GdAuOS (Cmme)

This crystal was derived from LaAuOS (Cmme) by replacing La by Gd.

Method
We optimised the atoms and lattice with plane-wave PBEsol in VASP, keeping the symmetry. We then ran the hybrid HSE06 (VASP) on the result. For comparison we relaxed it with the machine-learned potential SevenNet-0 and r2SCAN (VASP).

Computing times, on virtual CPUs of a shared Intel Xeon server
Method | k-points | One run
PBEsol (VASP) | 10×10×5 | 6.3 min on 16 CPUs
r2SCAN (VASP) | 10×10×5 | 23 min on 16 CPUs
mBEEF (VASP) | 10×10×5 | 7.8 min on 8 CPUs
HSE06 (VASP) | 6×6×3 | 87 min on 16 CPUs
SevenNet-0 | n/a | under 1 s on 1 CPU
One run is the wall time to compute the 8-atom cell from scratch, at fixed geometry with those k-points, plus any analysis of its bands, orbitals and charges, which differs between methods.

The formation energy's elemental references include the S8 molecule. PBEsol: Without U the 4f levels lie too near the Fermi level. HSE06: An open 4f shell can settle in one of several states. r2SCAN: Without U the 4f levels lie too near the Fermi level. The spins were started parallel, and another order may lie lower.

Structure
data_GdAuOS
_symmetry_space_group_name_H-M 'Cmme'
_symmetry_Int_Tables_number 67
_cell_length_a 5.582
_cell_length_b 5.59
_cell_length_c 8.911
_cell_angle_alpha 90
_cell_angle_beta 90
_cell_angle_gamma 90
loop_
_atom_site_label
_atom_site_fract_x
_atom_site_fract_y
_atom_site_fract_z
O1 0.25 0 0.5
S1 0 0.25 0.2154
Gd1 0 0.25 0.6268
Au1 0.25 0.25 0

Gd has 4 O at 2.28 Å.

Stability
At 0 K, SevenNet-0 finds no imaginary vibration in a supercell of 32 atoms.

Properties
Band gap (eV): PBEsol gives 0.43, HSE06 gives 1.16, r2SCAN gives 0.85
Formation energy (eV/atom): PBEsol gives −1.994, SevenNet-0 gives −1.927, r2SCAN gives −2.139
Spin moment per atom (μB): PBEsol gives 1.75, HSE06 gives 1.75, r2SCAN gives 1.75
Volume per atom (Å³): PBEsol gives 17.38, SevenNet-0 gives 18.20, r2SCAN gives 17.98
Bulk modulus (GPa): SevenNet-0 gives 84

In PBEsol the valence edge is mainly Au d; the conduction edge is mainly Au p and Gd d.